Relaxed structures: W2MoReTe8

In W2MoReTe8, every Te atom was replaced by S or Se. Each began in the structure of W2MoReTe8, and the atoms and the lattice relaxed within its symmetry.

W2MoReTe8 (Pm), unstable to distortion according to a learned potential, relaxed in PBE+D3(BJ) (GPAW):
{"group": "Pm", "cell": {"a": 6.277, "b": 3.441, "c": 13.591, "beta": 94.47}, "sites": [["Mo", "1b", 0.9359, 0.5, 0.4858], ["Re", "1b", 0.4305, 0.5, 0.9985], ["Te", "1a", 0.2049, 0, 0.5999], ["Te", "1a", 0.3413, 0, 0.1435], ["Te", "1a", 0.6509, 0, 0.8861], ["Te", "1a", 0.8112, 0, 0.3398], ["Te", "1b", 0.1485, 0.5, 0.841], ["Te", "1b", 0.3085, 0.5, 0.3851], ["Te", "1b", 0.702, 0.5, 0.6454], ["Te", "1b", 0.8296, 0.5, 0.0993], ["W", "1a", 0.0589, 0, 0.9859], ["W", "1a", 0.5777, 0, 0.499]]}

W2MoReTe8 (Pm), unstable to distortion according to a learned potential, relaxed in LDA (SIESTA):
{"group": "Pm", "cell": {"a": 6.216, "b": 3.459, "c": 13.789, "beta": 93.34}, "sites": [["Mo", "1b", 0.9336, 0.5, 0.485], ["Re", "1b", 0.4252, 0.5, 0.9989], ["Te", "1a", 0.1982, 0, 0.5987], ["Te", "1a", 0.3377, 0, 0.1432], ["Te", "1a", 0.654, 0, 0.8872], ["Te", "1a", 0.817, 0, 0.3405], ["Te", "1b", 0.1507, 0.5, 0.8413], ["Te", "1b", 0.3156, 0.5, 0.3864], ["Te", "1b", 0.6959, 0.5, 0.6445], ["Te", "1b", 0.8274, 0.5, 0.0982], ["W", "1a", 0.0642, 0, 0.9856], ["W", "1a", 0.5805, 0, 0.4998]]}

W2MoReS8 (Pm), unstable to distortion according to a learned potential, relaxed in PBE+D3(BJ) (GPAW):
{"group": "Pm", "cell": {"a": 5.665, "b": 3.176, "c": 11.862, "beta": 96.44}, "sites": [["Mo", "1b", 0.9513, 0.5, 0.4865], ["Re", "1b", 0.4497, 0.5, 0.9975], ["S", "1a", 0.2003, 0, 0.605], ["S", "1a", 0.3629, 0, 0.138], ["S", "1a", 0.6383, 0, 0.882], ["S", "1a", 0.8018, 0, 0.3467], ["S", "1b", 0.1333, 0.5, 0.8465], ["S", "1b", 0.3069, 0.5, 0.3795], ["S", "1b", 0.702, 0.5, 0.6389], ["S", "1b", 0.8517, 0.5, 0.1031], ["W", "1a", 0.049, 0, 0.9874], ["W", "1a", 0.5529, 0, 0.4983]]}

W2MoReS8 (Pm), unstable to distortion according to a learned potential, relaxed in LDA (SIESTA):
{"group": "Pm", "cell": {"a": 5.627, "b": 3.155, "c": 11.679, "beta": 96.42}, "sites": [["Mo", "1b", 0.9515, 0.5, 0.4866], ["Re", "1b", 0.4497, 0.5, 0.9974], ["S", "1a", 0.2003, 0, 0.6064], ["S", "1a", 0.3625, 0, 0.1396], ["S", "1a", 0.6387, 0, 0.8806], ["S", "1a", 0.8016, 0, 0.3451], ["S", "1b", 0.1332, 0.5, 0.8448], ["S", "1b", 0.3072, 0.5, 0.3786], ["S", "1b", 0.7021, 0.5, 0.6406], ["S", "1b", 0.8514, 0.5, 0.104], ["W", "1a", 0.0486, 0, 0.9872], ["W", "1a", 0.5533, 0, 0.4987]]}

W2MoReSe8 (Pm), unstable to distortion according to a learned potential, relaxed in PBE+D3(BJ) (GPAW):
{"group": "Pm", "cell": {"a": 5.896, "b": 3.252, "c": 12.739, "beta": 95.57}, "sites": [["Mo", "1b", 0.9438, 0.5, 0.4863], ["Re", "1b", 0.4428, 0.5, 0.998], ["Se", "1a", 0.2028, 0, 0.6033], ["Se", "1a", 0.3521, 0, 0.1397], ["Se", "1a", 0.6457, 0, 0.8825], ["Se", "1a", 0.8056, 0, 0.3445], ["Se", "1b", 0.1421, 0.5, 0.8452], ["Se", "1b", 0.3058, 0.5, 0.3814], ["Se", "1b", 0.701, 0.5, 0.6407], ["Se", "1b", 0.8414, 0.5, 0.1027], ["W", "1a", 0.0535, 0, 0.9868], ["W", "1a", 0.5634, 0, 0.4984]]}

W2MoReSe8 (Pm), unstable to distortion according to a learned potential, relaxed in r2SCAN+rVV10 (VASP):
{"group": "Pm", "cell": {"a": 5.894, "b": 3.288, "c": 13.201, "beta": 94.39}, "sites": [["Mo", "1b", 0.9425, 0.5, 0.4863], ["Re", "1b", 0.4398, 0.5, 0.9978], ["Se", "1a", 0.1967, 0, 0.5984], ["Se", "1a", 0.3477, 0, 0.1333], ["Se", "1a", 0.6488, 0, 0.8876], ["Se", "1a", 0.8136, 0, 0.3506], ["Se", "1b", 0.1444, 0.5, 0.8515], ["Se", "1b", 0.3142, 0.5, 0.3866], ["Se", "1b", 0.6918, 0.5, 0.6344], ["Se", "1b", 0.839, 0.5, 0.0975], ["W", "1a", 0.0563, 0, 0.9871], ["W", "1a", 0.5652, 0, 0.4982]]}

W2MoReSe8 (Pm), unstable to distortion according to a learned potential, relaxed in LDA (SIESTA):
{"group": "Pm", "cell": {"a": 5.848, "b": 3.252, "c": 12.76, "beta": 94.77}, "sites": [["Mo", "1b", 0.9438, 0.5, 0.4859], ["Re", "1b", 0.4395, 0.5, 0.9982], ["Se", "1a", 0.1992, 0, 0.6031], ["Se", "1a", 0.3475, 0, 0.1409], ["Se", "1a", 0.6468, 0, 0.8822], ["Se", "1a", 0.8113, 0, 0.3438], ["Se", "1b", 0.1427, 0.5, 0.8441], ["Se", "1b", 0.3116, 0.5, 0.3818], ["Se", "1b", 0.6978, 0.5, 0.6414], ["Se", "1b", 0.8387, 0.5, 0.1026], ["W", "1a", 0.055, 0, 0.9865], ["W", "1a", 0.5662, 0, 0.4989]]}
